Tetragonal Ca5Ga4Pb from first principles

This crystal was built from Ca5In4Sn (P4/mmm) by replacing In by Ga, then replacing Sn by Pb.

Method
r2SCAN: meta-GGA DFT (our DFT code), gave the structure
HSE06: hybrid DFT (our DFT code), relaxed for itself
PBEsol: plane-wave DFT (VASP), relaxed for itself
HISS+SOC: hybrid DFT (our DFT code), relaxed for itself

Computing times, on virtual CPUs of a shared Intel Xeon server
Method | k-points | One run
r2SCAN (our DFT code) | 9×9×2 | 96 s on 1 CPU
r2SCAN (GPAW) | 9×9×2 | not given
PBEsol (VASP) | 9×9×2 | not given
r2SCAN+rVV10 (our DFT code) | 9×9×2 | 59 s on 1 CPU
HSE06 (our DFT code) | 9×9×2 | 58 s on 8 CPUs
HISS+SOC (our DFT code) | 9×9×2 | 4 min on 16 CPUs
One run is the wall time to compute the 10-atom cell from scratch, at fixed geometry with those k-points, plus any analysis of its bands, orbitals and charges, which differs between methods.

A machine-learned potential finds that this structure, once disturbed, distorts and gains at least 13 meV per atom. HSE06 tends to make a metal's bands too wide and its moments too large, so a GGA is often nearer to measurement. HISS+SOC tends to make a metal's bands too wide and its moments too large, so a GGA is often nearer to measurement. HISS is a doubly range-separated hybrid on PBE, with exact exchange only at middle range. The density of states is a broadened average over interpolated bands, and can be 20% or more from the value at the Fermi level itself.

Structure
The crystal is tetragonal (P4/mmm). Its primitive cell in POSCAR format:
Ca5Ga4Pb
1.0
3.6753 0 0
0 3.6753 0
0 0 18.7848
Ca Ga Pb
5 4 1
Direct
0 0 0
0 0 0.1924
0 0 0.8076
0 0 0.3837
0 0 0.6163
0.5 0.5 0.1015
0.5 0.5 0.8985
0.5 0.5 0.2824
0.5 0.5 0.7176
0.5 0.5 0.5

Stability
At 0 K, the machine-learned potential PET-OMat-S finds it unstable, with imaginary vibration in a supercell of 40 atoms (down to 53i cm⁻¹).

Properties
Property | r2SCAN | HSE06 | PBEsol | HISS+SOC
Formation energy (eV/atom) | −0.509 | −0.436 | −0.472 | n/a
Volume per atom (Å³) | 25.37 | 25.94 | 24.65 | 25.88
Density of states at E_F (states/eV per atom) | 0.39 | 0.34 | 0.43 | 0.33

It has no band gap in r2SCAN. It has none in HSE06 or HISS+SOC either.